Relaxed structures: MgHfZn

The outermost plane of Mg on both faces of a (100) film of MgHfZn was replaced by Ca, Cd or In. The film has 15 atoms in its cell. They relaxed, at the in-plane lattice that an earlier step gave it.

A (100) film of MgHfZn, about 8 Å thick, relaxed in PBEsol (our DFT code):
15
Lattice="3.2294 0 0 0 10.8171 0 0 0 19.4254" pbc="T T F"
Zn 0 3.185 6.308
Mg 0 9.556 6.372
Hf 0 6.177 6.696
Mg 1.615 1.117 7.596
Zn 1.615 8.153 8.028
Hf 1.615 4.293 8.229
Zn 0 2.25 9.713
Hf 0 6.53 9.713
Mg 0 10.015 9.713
Hf 1.615 4.293 11.197
Zn 1.615 8.153 11.397
Mg 1.615 1.117 11.829
Hf 0 6.177 12.73
Zn 0 3.185 13.118
Mg 0 9.556 13.053

A (100) film of MgHfZn, about 8 Å thick, relaxed in WC (SIESTA):
15
Lattice="3.2294 0 0 0 10.8171 0 0 0 19.4254" pbc="T T F"
Zn 0 3.187 6.314
Mg 0 9.526 6.383
Hf 0 6.182 6.731
Mg 1.615 1.114 7.561
Zn 1.615 8.185 8.114
Hf 1.615 4.282 8.235
Zn 0 2.229 9.713
Hf 0 6.511 9.713
Mg 0 10.064 9.713
Hf 1.615 4.282 11.191
Zn 1.615 8.185 11.312
Mg 1.615 1.114 11.864
Hf 0 6.182 12.694
Mg 0 9.526 13.043
Zn 0 3.187 13.111

A (100) film of MgHfZn, about 8 Å thick, with Ca for the outermost Mg, relaxed in PBEsol (our DFT code):
15
Lattice="3.2294 0 0 0 10.8171 0 0 0 19.8107" pbc="T T F"
Ca 0 9.537 6.136
Zn 0 3.145 6.521
Hf 0 6.187 6.875
Mg 1.615 1.093 7.939
Zn 1.615 8.199 8.238
Hf 1.615 4.313 8.42
Zn 0 2.315 9.905
Hf 0 6.531 9.905
Mg 0 9.96 9.905
Hf 1.615 4.313 11.391
Zn 1.615 8.199 11.573
Mg 1.615 1.093 11.872
Hf 0 6.187 12.936
Zn 0 3.145 13.29
Ca 0 9.537 13.675

A (100) film of MgHfZn, about 8 Å thick, with Ca for the outermost Mg, relaxed in WC (SIESTA):
15
Lattice="3.2294 0 0 0 10.8171 0 0 0 19.8107" pbc="T T F"
Ca 0 9.483 6.195
Zn 0 3.131 6.553
Hf 0 6.188 6.915
Mg 1.615 1.096 7.882
Zn 1.615 8.241 8.346
Hf 1.615 4.306 8.434
Zn 0 2.285 9.905
Hf 0 6.524 9.905
Mg 0 10.058 9.905
Hf 1.615 4.306 11.377
Zn 1.615 8.241 11.464
Mg 1.615 1.096 11.929
Hf 0 6.188 12.896
Zn 0 3.131 13.257
Ca 0 9.483 13.616

A (100) film of MgHfZn, about 8 Å thick, with Cd for the outermost Mg, relaxed in PBEsol (our DFT code):
15
Lattice="3.2294 0 0 0 10.8171 0 0 0 19.8107" pbc="T T F"
Zn 0 3.225 6.458
Cd 0 9.637 6.721
Hf 0 6.164 6.901
Mg 1.615 1.121 7.666
Zn 1.615 8.111 8.244
Hf 1.615 4.254 8.418
Zn 0 2.201 9.905
Hf 0 6.479 9.905
Mg 0 10.05 9.905
Hf 1.615 4.254 11.393
Zn 1.615 8.111 11.567
Mg 1.615 1.121 12.144
Hf 0 6.164 12.91
Cd 0 9.637 13.09
Zn 0 3.225 13.353

A (100) film of MgHfZn, about 8 Å thick, with Cd for the outermost Mg, relaxed in WC (SIESTA):
15
Lattice="3.2294 0 0 0 10.8171 0 0 0 19.8107" pbc="T T F"
Zn 0 3.249 6.427
Cd 0 9.569 6.762
Hf 0 6.198 6.952
Mg 1.615 1.117 7.624
Hf 1.615 4.229 8.405
Zn 1.615 8.15 8.416
Zn 0 2.2 9.905
Hf 0 6.409 9.905
Mg 0 10.122 9.905
Hf 1.615 4.229 11.405
Zn 1.615 8.15 11.395
Mg 1.615 1.117 12.187
Hf 0 6.198 12.859
Cd 0 9.569 13.048
Zn 0 3.249 13.384

A (100) film of MgHfZn, about 8 Å thick, with In for the outermost Mg, relaxed in PBEsol (our DFT code):
15
Lattice="3.2294 0 0 0 10.8171 0 0 0 19.8107" pbc="T T F"
Zn 0 3.294 6.385
In 0 9.421 6.414
Hf 0 6.266 6.932
Mg 1.615 1.063 7.613
Hf 1.615 4.242 8.376
Zn 1.615 8.21 8.48
Zn 0 2.231 9.905
Hf 0 6.407 9.905
Mg 0 10.126 9.905
Zn 1.615 8.21 11.331
Hf 1.615 4.242 11.435
Mg 1.615 1.063 12.197
Hf 0 6.266 12.879
Zn 0 3.294 13.426
In 0 9.421 13.396

A (100) film of MgHfZn, about 8 Å thick, with In for the outermost Mg, relaxed in WC (SIESTA):
15
Lattice="3.2294 0 0 0 10.8171 0 0 0 19.8107" pbc="T T F"
Zn 0 3.275 6.406
In 0 9.417 6.411
Hf 0 6.259 6.948
Mg 1.615 1.079 7.633
Hf 1.615 4.245 8.386
Zn 1.615 8.219 8.511
Zn 0 2.228 9.905
Hf 0 6.404 9.905
Mg 0 10.136 9.905
Zn 1.615 8.219 11.3
Hf 1.615 4.245 11.425
Mg 1.615 1.079 12.177
Hf 0 6.259 12.863
Zn 0 3.275 13.404
In 0 9.417 13.4
